Crystal record: LiFeTiO4 (Imma)

The starting structure is Materials Project mp-755965.

VASP relaxed the atoms and the lattice in PBE+U, with PBE PAW potentials (Li_sv, O, Ti_pv, Fe_pv), a 520 eV cutoff, Gaussian smearing of 0.05 eV, U = 5.3 eV on Fe d and 5×5×5 k-points along the computed cell's own vectors. r2SCAN was run once at that geometry, with no U, from the same starting spins. The spins are collinear and spin–orbit coupling is left out, so no moment has an orbital part. An atom's moment is the part within a sphere round it, so the atoms' moments needn't add up to the cell's. In a test, such moments on V to Ni lay typically 0.2 to 0.4 μB from measured ordered moments. In a test, a search of spin orders like the one below ended with antiparallel spins for three in four known antiferromagnets, and with parallel ones for seven in eight ferromagnets.

Computing times, on virtual CPUs of a shared Intel Xeon server
Method | k-points | Work | Runs | Total CPU time
PBE+U (VASP) | 5×5×5 | 1 cell of 14 atoms, relaxed | 7 | 3.4 h
r2SCAN (VASP) | 5×5×5 | 1 cell of 14 atoms, fixed geometry | 1 | 25 min
A total includes any relaxation, mostly from another method's geometry, and further runs for band edges, spin states, other properties or references, whose cells and meshes can differ.

The PBE+U formation energy is against the pure elements, each relaxed by the same method but with no U on Fe. It includes the fitted corrections of Wang et al. (2021) that the Materials Project uses: −0.687 eV for each O and −2.256 eV for each Fe. In a test on known compounds, such values lay typically 0.05 eV per atom from measured enthalpies, and over 0.18 in one case of ten. It doesn't show whether the crystal is stable against other compounds.

The crystal is orthorhombic (Imma). Its 14-atom cell in fractional coordinates:
a, b, c = 5.99, 5.99, 5.99 Å; α, β, γ = 120.32°, 119.88°, 89.83°
Li 0.3691 0.1191 0.25
Li 0.6309 0.8809 0.75
O 0.785 0.2563 0.5287
O 0.2275 0.2563 0.9713
O 0.7725 0.7437 0.0287
O 0.215 0.7437 0.4713
O 0.2318 0.7101 0.9783
O 0.2318 0.2535 0.5217
O 0.7682 0.2899 0.0217
O 0.7682 0.7465 0.4783
Ti 0 0.5 0
Ti 0 0 0.5
Fe 0 0.5 0.5
Fe 0.5 0.5 0

Spin moments in μB, in the same order of atoms:
PBE+U: 0.00 0.00 0.09 −0.09 −0.09 0.09 0.00 0.00 0.00 0.00 0.00 0.00 4.27 −4.27
r2SCAN: 0.00 0.00 0.11 −0.11 −0.11 0.11 0.00 0.00 0.00 0.00 0.00 0.00 4.09 −4.09

Property | Method and value
Net spin moment of the 14-atom cell | PBE+U gives 0.00 μB, r2SCAN gives 0.00 μB
Formation energy | PBE+U gives −2.629 eV/atom
Volume | PBE+U gives 10.84 Å³ per atom

In PBE+U the state given has antiparallel spins that cancel, and a gap at the computed k-points. Its spins started with sizes of 5 μB on Fe. The crystal was first relaxed from a start with parallel spins, and two other patterns of signs were then tried at that geometry. The lower lay 13 meV per atom of Fe below the first state, so it was relaxed in its turn and is the one given. The first had parallel spins, with a net moment of 10.00 μB for this cell. An order that wasn't tried may lie lower. The relaxation kept the symmetry of the atoms and their starting spins. Any distortions of under 0.02 Å were then averaged out.